Relaxed structures: MgCd2Te3

A uniaxial stress strained MgCd2Te3 along [001]. Positive strain is tensile. Indices refer to the conventional cell of the ordered crystal (Cmc21). On the hexagonal axes of the simpler crystal in which Mg and Cd aren't told apart, [001] is of the type <0001>. The atoms and the rest of the lattice relaxed, so that the only stress is the imposed one.

MgCd2Te3 (Cmc21), relaxed in r2SCAN+D3(BJ) (our DFT code):
{"group": "Cmc2_1", "cell": {"a": 13.74, "b": 7.933, "c": 7.517}, "sites": [["Cd", "8b", 0.1661, 0.3324, 0.5008], ["Mg", "4a", 0, 0.1656, 0.0006], ["Te", "4a", 0, 0.1622, 0.6307], ["Te", "8b", 0.1646, 0.3315, 0.1246]]}

MgCd2Te3 (Cmc21), -0.75% uniaxial strain along [001], relaxed in r2SCAN (our DFT code):
{"group": "Cmc2_1", "cell": {"a": 13.86, "b": 8.002, "c": 7.502}, "sites": [["Cd", "8b", 0.1662, 0.3325, 0.5019], ["Mg", "4a", 0, 0.1656, 0.0017], ["Te", "4a", 0, 0.1625, 0.6295], ["Te", "8b", 0.1647, 0.3316, 0.1235]]}

MgCd2Te3 (Cmc21), -0.75% uniaxial strain along [001], relaxed in PBEsol (our DFT code):
{"group": "Cmc2_1", "cell": {"a": 13.746, "b": 7.935, "c": 7.439}, "sites": [["Cd", "8b", 0.1665, 0.3328, 0.5018], ["Mg", "4a", 0, 0.1661, 0.002], ["Te", "4a", 0, 0.1645, 0.6279], ["Te", "8b", 0.1656, 0.3326, 0.1243]]}

MgCd2Te3 (Cmc21), -0.75% uniaxial strain along [001], relaxed in r2SCAN+D3(BJ) (our DFT code):
{"group": "Cmc2_1", "cell": {"a": 13.771, "b": 7.951, "c": 7.46}, "sites": [["Cd", "8b", 0.1661, 0.3324, 0.5018], ["Mg", "4a", 0, 0.1656, 0.0017], ["Te", "4a", 0, 0.1622, 0.6299], ["Te", "8b", 0.1646, 0.3316, 0.1235]]}

MgCd2Te3 (Cmc21), -0.75% uniaxial strain along [001], relaxed in TM (VASP):
{"group": "Cmc2_1", "cell": {"a": 13.753, "b": 7.941, "c": 7.445}, "sites": [["Cd", "8b", 0.1661, 0.3323, 0.4982], ["Mg", "4a", 0, 0.1658, 0.9981], ["Te", "4a", 0, 0.1623, 0.3703], ["Te", "8b", 0.1647, 0.3318, 0.8766]]}

MgCd2Te3 (Cmc21), -1.5% uniaxial strain along [001], relaxed in r2SCAN (our DFT code):
{"group": "Cmc2_1", "cell": {"a": 13.891, "b": 8.02, "c": 7.445}, "sites": [["Cd", "8b", 0.1662, 0.3325, 0.5029], ["Mg", "4a", 0, 0.1656, 0.0029], ["Te", "4a", 0, 0.1625, 0.6287], ["Te", "8b", 0.1647, 0.3317, 0.1224]]}

MgCd2Te3 (Cmc21), -1.5% uniaxial strain along [001], relaxed in PBEsol (our DFT code):
{"group": "Cmc2_1", "cell": {"a": 13.778, "b": 7.954, "c": 7.383}, "sites": [["Cd", "8b", 0.1664, 0.3327, 0.5027], ["Mg", "4a", 0, 0.166, 0.0033], ["Te", "4a", 0, 0.1646, 0.6272], ["Te", "8b", 0.1657, 0.3326, 0.1231]]}

MgCd2Te3 (Cmc21), -1.5% uniaxial strain along [001], relaxed in r2SCAN+D3(BJ) (our DFT code):
{"group": "Cmc2_1", "cell": {"a": 13.803, "b": 7.969, "c": 7.404}, "sites": [["Cd", "8b", 0.1661, 0.3324, 0.4972], ["Mg", "4a", 0, 0.1656, 0.9972], ["Te", "4a", 0, 0.1622, 0.371], ["Te", "8b", 0.1646, 0.3316, 0.8777]]}

MgCd2Te3 (Cmc21), -1.5% uniaxial strain along [001], relaxed in TM (VASP):
{"group": "Cmc2_1", "cell": {"a": 13.786, "b": 7.962, "c": 7.389}, "sites": [["Cd", "8b", 0.1661, 0.3322, 0.497], ["Mg", "4a", 0, 0.1659, 0.997], ["Te", "4a", 0, 0.1623, 0.3713], ["Te", "8b", 0.1648, 0.332, 0.8778]]}

MgCd2Te3 (Cmc21), -2.25% uniaxial strain along [001], relaxed in r2SCAN (our DFT code):
{"group": "Cmc2_1", "cell": {"a": 13.922, "b": 8.038, "c": 7.389}, "sites": [["Cd", "8b", 0.1661, 0.3324, 0.5039], ["Mg", "4a", 0, 0.1657, 0.004], ["Te", "4a", 0, 0.1626, 0.6279], ["Te", "8b", 0.1648, 0.3317, 0.1212]]}

MgCd2Te3 (Cmc21), -2.25% uniaxial strain along [001], relaxed in PBEsol (our DFT code):
{"group": "Cmc2_1", "cell": {"a": 13.81, "b": 7.972, "c": 7.326}, "sites": [["Cd", "8b", 0.1664, 0.3326, 0.5037], ["Mg", "4a", 0, 0.166, 0.0047], ["Te", "4a", 0, 0.1646, 0.6264], ["Te", "8b", 0.1657, 0.3327, 0.1218]]}

MgCd2Te3 (Cmc21), -2.25% uniaxial strain along [001], relaxed in r2SCAN+D3(BJ) (our DFT code):
{"group": "Cmc2_1", "cell": {"a": 13.835, "b": 7.988, "c": 7.348}, "sites": [["Cd", "8b", 0.1661, 0.3323, 0.4961], ["Mg", "4a", 0, 0.1657, 0.996], ["Te", "4a", 0, 0.1623, 0.3719], ["Te", "8b", 0.1646, 0.3317, 0.8789]]}

MgCd2Te3 (Cmc21), -2.25% uniaxial strain along [001], relaxed in TM (VASP):
{"group": "Cmc2_1", "cell": {"a": 13.82, "b": 7.982, "c": 7.333}, "sites": [["Cd", "8b", 0.1661, 0.3321, 0.4959], ["Mg", "4a", 0, 0.1661, 0.9958], ["Te", "4a", 0, 0.1622, 0.3722], ["Te", "8b", 0.1648, 0.3321, 0.8791]]}

MgCd2Te3 (Cmc21), -2.25% uniaxial strain along [001], other dimensions held, relaxed in r2SCAN (our DFT code):
{"group": "Cmc2_1", "cell": {"a": 13.83, "b": 7.984, "c": 7.389}, "sites": [["Cd", "8b", 0.1661, 0.3324, 0.5032], ["Mg", "4a", 0, 0.1656, 0.0033], ["Te", "4a", 0, 0.1624, 0.6286], ["Te", "8b", 0.1646, 0.3317, 0.1218]]}

MgCd2Te3 (Cmc21), -2.25% uniaxial strain along [001], other dimensions held, relaxed in PBEsol (our DFT code):
{"group": "Cmc2_1", "cell": {"a": 13.714, "b": 7.917, "c": 7.326}, "sites": [["Cd", "8b", 0.1664, 0.3326, 0.503], ["Mg", "4a", 0, 0.1659, 0.0039], ["Te", "4a", 0, 0.1643, 0.6272], ["Te", "8b", 0.1656, 0.3326, 0.1225]]}

MgCd2Te3 (Cmc21), -2.25% uniaxial strain along [001], other dimensions held, relaxed in r2SCAN+D3(BJ) (our DFT code):
{"group": "Cmc2_1", "cell": {"a": 13.74, "b": 7.933, "c": 7.348}, "sites": [["Cd", "8b", 0.1661, 0.3322, 0.5032], ["Mg", "4a", 0, 0.1656, 0.0033], ["Te", "4a", 0, 0.162, 0.629], ["Te", "8b", 0.1645, 0.3316, 0.1218]]}

MgCd2Te3 (Cmc21), -2.25% uniaxial strain along [001], other dimensions held, relaxed in TM (VASP):
{"group": "Cmc2_1", "cell": {"a": 13.719, "b": 7.922, "c": 7.333}, "sites": [["Cd", "8b", 0.1661, 0.3322, 0.4967], ["Mg", "4a", 0, 0.1658, 0.9965], ["Te", "4a", 0, 0.1621, 0.3713], ["Te", "8b", 0.1647, 0.3318, 0.8783]]}
